Relaxed structures: Al

In pure Al, one Al atom in 54 (site 1 of 4) was replaced by In, Hg or Pb. All runs used one cell of 54 atoms, in which the atoms and the lattice relaxed.

Al (P31m), relaxed in HSE06:
{"group": "P31m", "cell": {"a": 7.781, "c": 2.87}, "sites": [["Al", "1a", 0, 0, 0.9972], ["Al", "2b", "1/3", "2/3", 0.5025], ["Al", "3c", 0, 0.3003, 0.4954], ["Al", "3c", 0, 0.6316, 0.0039]]}

Al (P31m), relaxed in HSE12s+SOC:
{"group": "P31m", "cell": {"a": 7.774, "c": 2.865}, "sites": [["Al", "1a", 0, 0, 0.9976], ["Al", "2b", "1/3", "2/3", 0.5022], ["Al", "3c", 0, 0.3004, 0.4959], ["Al", "3c", 0, 0.6319, 0.0034]]}

In substituting for Al (site 1 of 4) in Al (P31m), 1 in 54, relaxed in PBEsol:
{"group": "R3m", "cell": {"a": 13.52, "c": 17.132}, "sites": [["Al", "3a", 0, 0, 0.1699], ["Al", "3a", 0, 0, 0.3348], ["Al", "3a", 0, 0, 0.5004], ["Al", "3a", 0, 0, 0.6647], ["Al", "3a", 0, 0, 0.8283], ["Al", "9b", 0.0806, 0.5403, 0.6678], ["Al", "9b", 0.0887, 0.5443, 0.3335], ["Al", "9b", 0.0893, 0.5446, 0.8337], ["Al", "9b", 0.0893, 0.5447, 0.0003], ["Al", "9b", 0.09, 0.545, 0.5012], ["Al", "9b", 0.0906, 0.5453, 0.1666], ["Al", "9b", 0.1996, 0.0998, 0.4173], ["Al", "9b", 0.2002, 0.1001, 0.2513], ["Al", "9b", 0.2011, 0.1006, 0.5822], ["Al", "9b", 0.2015, 0.1007, 0.747], ["Al", "9b", 0.2065, 0.1032, 0.912], ["Al", "9b", 0.2065, 0.1032, 0.0863], ["Al", "18c", 0.0004, 0.3345, 0.917], ["Al", "18c", 0.0005, 0.3345, 0.0839], ["In", "3a", 0, 0, 0.9992]]}

In substituting for Al (site 1 of 4) in Al (P31m), 1 in 54, relaxed in r2SCAN:
{"group": "R3m", "cell": {"a": 13.439, "c": 17.049}, "sites": [["Al", "3a", 0, 0, 0.1701], ["Al", "3a", 0, 0, 0.335], ["Al", "3a", 0, 0, 0.5006], ["Al", "3a", 0, 0, 0.6649], ["Al", "3a", 0, 0, 0.8285], ["Al", "9b", 0.0807, 0.5403, 0.6676], ["Al", "9b", 0.0893, 0.5447, 0.3333], ["Al", "9b", 0.0896, 0.5448, 0.8335], ["Al", "9b", 0.0898, 0.5449, 0.0001], ["Al", "9b", 0.0904, 0.5452, 0.5009], ["Al", "9b", 0.0911, 0.5456, 0.1665], ["Al", "9b", 0.1998, 0.0999, 0.4176], ["Al", "9b", 0.2003, 0.1001, 0.2517], ["Al", "9b", 0.2012, 0.1006, 0.5824], ["Al", "9b", 0.2017, 0.1009, 0.7472], ["Al", "9b", 0.207, 0.1035, 0.0867], ["Al", "9b", 0.207, 0.1035, 0.9121], ["Al", "18c", 0.0005, 0.3347, 0.9168], ["Al", "18c", 0.0006, 0.3347, 0.0837], ["In", "3a", 0, 0, 0.9993]]}

In substituting for Al (site 1 of 4) in Al (P31m), 1 in 54, relaxed in HSE06:
{"group": "R3m", "cell": {"a": 13.544, "c": 17.244}, "sites": [["Al", "3a", 0, 0, 0.1701], ["Al", "3a", 0, 0, 0.3348], ["Al", "3a", 0, 0, 0.5004], ["Al", "3a", 0, 0, 0.6645], ["Al", "3a", 0, 0, 0.8278], ["Al", "9b", 0.0796, 0.5398, 0.6683], ["Al", "9b", 0.0875, 0.5437, 0.3336], ["Al", "9b", 0.0885, 0.5442, 0.834], ["Al", "9b", 0.0885, 0.5442, 0.0004], ["Al", "9b", 0.089, 0.5445, 0.5014], ["Al", "9b", 0.0899, 0.545, 0.1667], ["Al", "9b", 0.1989, 0.0995, 0.4173], ["Al", "9b", 0.1996, 0.0998, 0.2513], ["Al", "9b", 0.2006, 0.1003, 0.5819], ["Al", "9b", 0.201, 0.1005, 0.7464], ["Al", "9b", 0.2059, 0.103, 0.0866], ["Al", "9b", 0.206, 0.103, 0.9112], ["Al", "18c", 0.0005, 0.3345, 0.9171], ["Al", "18c", 0.0005, 0.3345, 0.0839], ["In", "3a", 0, 0, 0.9989]]}

In substituting for Al (site 1 of 4) in Al (P31m), 1 in 54, relaxed in HSE12s+SOC:
{"group": "R3m", "cell": {"a": 13.532, "c": 17.221}, "sites": [["Al", "3a", 0, 0, 0.1701], ["Al", "3a", 0, 0, 0.3348], ["Al", "3a", 0, 0, 0.5004], ["Al", "3a", 0, 0, 0.6645], ["Al", "3a", 0, 0, 0.8278], ["Al", "9b", 0.0798, 0.5399, 0.6682], ["Al", "9b", 0.0877, 0.5439, 0.3335], ["Al", "9b", 0.0886, 0.5443, 0.834], ["Al", "9b", 0.0887, 0.5443, 0.0004], ["Al", "9b", 0.0892, 0.5446, 0.5014], ["Al", "9b", 0.0901, 0.545, 0.1666], ["Al", "9b", 0.199, 0.0995, 0.4173], ["Al", "9b", 0.1997, 0.0998, 0.2514], ["Al", "9b", 0.2006, 0.1003, 0.582], ["Al", "9b", 0.201, 0.1005, 0.7465], ["Al", "9b", 0.2061, 0.103, 0.0867], ["Al", "9b", 0.2061, 0.1031, 0.9113], ["Al", "18c", 0.0004, 0.3345, 0.9171], ["Al", "18c", 0.0005, 0.3345, 0.0839], ["In", "3a", 0, 0, 0.999]]}

Hg substituting for Al (site 1 of 4) in Al (P31m), 1 in 54, relaxed in PBEsol:
{"group": "R3m", "cell": {"a": 13.51, "c": 17.084}, "sites": [["Al", "3a", 0, 0, 0.1697], ["Al", "3a", 0, 0, 0.3345], ["Al", "3a", 0, 0, 0.5002], ["Al", "3a", 0, 0, 0.6648], ["Al", "3a", 0, 0, 0.8286], ["Al", "9b", 0.0842, 0.5421, 0.6676], ["Al", "9b", 0.0877, 0.5438, 0.3335], ["Al", "9b", 0.089, 0.5445, 0.834], ["Al", "9b", 0.0891, 0.5445, 0.0003], ["Al", "9b", 0.0893, 0.5447, 0.5005], ["Al", "9b", 0.0899, 0.545, 0.1667], ["Al", "9b", 0.1997, 0.0999, 0.417], ["Al", "9b", 0.2005, 0.1002, 0.2506], ["Al", "9b", 0.2014, 0.1007, 0.5823], ["Al", "9b", 0.2017, 0.1008, 0.7476], ["Al", "9b", 0.2033, 0.1016, 0.9131], ["Al", "9b", 0.2037, 0.1018, 0.0855], ["Al", "18c", 0, 0.3337, 0.5839], ["Al", "18c", 0.0005, 0.3336, 0.0837], ["Hg", "3a", 0, 0, 0.9997]]}

Hg substituting for Al (site 1 of 4) in Al (P31m), 1 in 54, relaxed in r2SCAN:
{"group": "R3m", "cell": {"a": 13.435, "c": 16.985}, "sites": [["Al", "3a", 0, 0, 0.17], ["Al", "3a", 0, 0, 0.3349], ["Al", "3a", 0, 0, 0.5005], ["Al", "3a", 0, 0, 0.6649], ["Al", "3a", 0, 0, 0.8288], ["Al", "9b", 0.0839, 0.542, 0.6673], ["Al", "9b", 0.0887, 0.5443, 0.3333], ["Al", "9b", 0.0894, 0.5447, 0.8338], ["Al", "9b", 0.0897, 0.5449, 0.5002], ["Al", "9b", 0.0898, 0.5449, 0.0001], ["Al", "9b", 0.0906, 0.5453, 0.1665], ["Al", "9b", 0.1998, 0.0999, 0.4175], ["Al", "9b", 0.2004, 0.1002, 0.2512], ["Al", "9b", 0.2014, 0.1007, 0.5824], ["Al", "9b", 0.202, 0.101, 0.7477], ["Al", "9b", 0.2041, 0.1021, 0.9131], ["Al", "9b", 0.2043, 0.1022, 0.0861], ["Al", "18c", 0.0004, 0.3336, 0.917], ["Al", "18c", 0.0006, 0.3338, 0.0836], ["Hg", "3a", 0, 0, 0.9997]]}

Hg substituting for Al (site 1 of 4) in Al (P31m), 1 in 54, relaxed in HSE06:
{"group": "R3m", "cell": {"a": 13.542, "c": 17.172}, "sites": [["Al", "3a", 0, 0, 0.1701], ["Al", "3a", 0, 0, 0.3344], ["Al", "3a", 0, 0, 0.5001], ["Al", "3a", 0, 0, 0.6646], ["Al", "3a", 0, 0, 0.8279], ["Al", "9b", 0.0834, 0.5417, 0.668], ["Al", "9b", 0.0862, 0.5431, 0.3337], ["Al", "9b", 0.0882, 0.5441, 0.0005], ["Al", "9b", 0.0883, 0.5442, 0.8344], ["Al", "9b", 0.0883, 0.5442, 0.5007], ["Al", "9b", 0.089, 0.5445, 0.1668], ["Al", "9b", 0.199, 0.0995, 0.417], ["Al", "9b", 0.2001, 0.1, 0.2505], ["Al", "9b", 0.201, 0.1005, 0.582], ["Al", "9b", 0.2012, 0.1006, 0.7471], ["Al", "9b", 0.2027, 0.1014, 0.9124], ["Al", "9b", 0.2031, 0.1016, 0.0858], ["Al", "18c", 0.0002, 0.3339, 0.5841], ["Al", "18c", 0.0007, 0.3334, 0.0837], ["Hg", "3a", 0, 0, 0.9995]]}

Hg substituting for Al (site 1 of 4) in Al (P31m), 1 in 54, relaxed in HSE12s+SOC:
{"group": "R3m", "cell": {"a": 13.525, "c": 17.151}, "sites": [["Al", "3a", 0, 0, 0.1701], ["Al", "3a", 0, 0, 0.3345], ["Al", "3a", 0, 0, 0.5002], ["Al", "3a", 0, 0, 0.6647], ["Al", "3a", 0, 0, 0.828], ["Al", "9b", 0.0838, 0.5419, 0.6679], ["Al", "9b", 0.0865, 0.5433, 0.3336], ["Al", "9b", 0.0884, 0.5442, 0.0004], ["Al", "9b", 0.0884, 0.5442, 0.8343], ["Al", "9b", 0.0885, 0.5442, 0.5005], ["Al", "9b", 0.0892, 0.5446, 0.1668], ["Al", "9b", 0.1991, 0.0995, 0.417], ["Al", "9b", 0.2001, 0.1, 0.2506], ["Al", "9b", 0.201, 0.1005, 0.5821], ["Al", "9b", 0.2013, 0.1006, 0.7472], ["Al", "9b", 0.2025, 0.1013, 0.9126], ["Al", "9b", 0.203, 0.1015, 0.0859], ["Al", "18c", 0.0002, 0.3339, 0.584], ["Al", "18c", 0.0006, 0.3334, 0.0837], ["Hg", "3a", 0, 0, 0.9996]]}

Pb substituting for Al (site 1 of 4) in Al (P31m), 1 in 54, relaxed in PBEsol:
{"group": "R3m", "cell": {"a": 13.524, "c": 17.259}, "sites": [["Al", "3a", 0, 0, 0.1729], ["Al", "3a", 0, 0, 0.3361], ["Al", "3a", 0, 0, 0.5006], ["Al", "3a", 0, 0, 0.6631], ["Al", "3a", 0, 0, 0.8243], ["Al", "9b", 0.0754, 0.5377, 0.6689], ["Al", "9b", 0.0875, 0.5438, 0.3332], ["Al", "9b", 0.0895, 0.5448, 0.8337], ["Al", "9b", 0.0897, 0.5448, 0], ["Al", "9b", 0.0912, 0.5456, 0.5019], ["Al", "9b", 0.0919, 0.5459, 0.1662], ["Al", "9b", 0.1987, 0.0994, 0.4183], ["Al", "9b", 0.1994, 0.0997, 0.2533], ["Al", "9b", 0.2012, 0.1006, 0.5814], ["Al", "9b", 0.2018, 0.1009, 0.7442], ["Al", "9b", 0.2094, 0.1047, 0.0902], ["Al", "9b", 0.2095, 0.1048, 0.9077], ["Al", "18c", 0.0006, 0.3352, 0.0842], ["Al", "18c", 0.0008, 0.3352, 0.9171], ["Pb", "3a", 0, 0, 0.9987]]}

Pb substituting for Al (site 1 of 4) in Al (P31m), 1 in 54, relaxed in r2SCAN:
{"group": "R3m", "cell": {"a": 13.447, "c": 17.173}, "sites": [["Al", "3a", 0, 0, 0.1729], ["Al", "3a", 0, 0, 0.3363], ["Al", "3a", 0, 0, 0.5008], ["Al", "3a", 0, 0, 0.6635], ["Al", "3a", 0, 0, 0.8247], ["Al", "9b", 0.0754, 0.5377, 0.6686], ["Al", "9b", 0.0881, 0.544, 0.3331], ["Al", "9b", 0.0898, 0.5449, 0.8336], ["Al", "9b", 0.09, 0.545, 0], ["Al", "9b", 0.0914, 0.5457, 0.5015], ["Al", "9b", 0.0923, 0.5462, 0.1661], ["Al", "9b", 0.1989, 0.0994, 0.4185], ["Al", "9b", 0.1994, 0.0997, 0.2536], ["Al", "9b", 0.2013, 0.1007, 0.5817], ["Al", "9b", 0.2021, 0.1011, 0.7444], ["Al", "9b", 0.2097, 0.1048, 0.0906], ["Al", "9b", 0.21, 0.105, 0.9075], ["Al", "18c", 0.0007, 0.3352, 0.0841], ["Al", "18c", 0.0008, 0.3353, 0.9168], ["Pb", "3a", 0, 0, 0.9988]]}

Pb substituting for Al (site 1 of 4) in Al (P31m), 1 in 54, relaxed in HSE06:
{"group": "R3m", "cell": {"a": 13.544, "c": 17.378}, "sites": [["Al", "3a", 0, 0, 0.1733], ["Al", "3a", 0, 0, 0.3363], ["Al", "3a", 0, 0, 0.5005], ["Al", "3a", 0, 0, 0.6628], ["Al", "3a", 0, 0, 0.8233], ["Al", "9b", 0.0748, 0.5374, 0.6697], ["Al", "9b", 0.0855, 0.5427, 0.3332], ["Al", "9b", 0.0887, 0.5444, 0.8343], ["Al", "9b", 0.0888, 0.5444, 0.0001], ["Al", "9b", 0.0901, 0.545, 0.5022], ["Al", "9b", 0.0911, 0.5456, 0.1661], ["Al", "9b", 0.1981, 0.099, 0.4184], ["Al", "9b", 0.1988, 0.0994, 0.2538], ["Al", "9b", 0.2009, 0.1004, 0.581], ["Al", "9b", 0.2014, 0.1007, 0.743], ["Al", "9b", 0.2079, 0.104, 0.0913], ["Al", "9b", 0.2083, 0.1042, 0.9059], ["Al", "18c", 0.0005, 0.3348, 0.0843], ["Al", "18c", 0.0007, 0.3325, 0.2505], ["Pb", "3a", 0, 0, 0.9984]]}

Pb substituting for Al (site 1 of 4) in Al (P31m), 1 in 54, relaxed in HSE12s+SOC:
{"group": "R3m", "cell": {"a": 13.529, "c": 17.353}, "sites": [["Al", "3a", 0, 0, 0.1734], ["Al", "3a", 0, 0, 0.3363], ["Al", "3a", 0, 0, 0.5006], ["Al", "3a", 0, 0, 0.6628], ["Al", "3a", 0, 0, 0.8235], ["Al", "9b", 0.0751, 0.5376, 0.6695], ["Al", "9b", 0.0858, 0.5429, 0.3332], ["Al", "9b", 0.0889, 0.5444, 0.0001], ["Al", "9b", 0.0889, 0.5444, 0.8342], ["Al", "9b", 0.0903, 0.5451, 0.5021], ["Al", "9b", 0.0911, 0.5456, 0.166], ["Al", "9b", 0.1982, 0.0991, 0.4184], ["Al", "9b", 0.1989, 0.0994, 0.2538], ["Al", "9b", 0.2009, 0.1005, 0.5811], ["Al", "9b", 0.2015, 0.1007, 0.7432], ["Al", "9b", 0.2078, 0.1039, 0.0912], ["Al", "9b", 0.2081, 0.104, 0.9063], ["Al", "18c", 0.0005, 0.3347, 0.0842], ["Al", "18c", 0.0006, 0.3325, 0.2504], ["Pb", "3a", 0, 0, 0.9985]]}
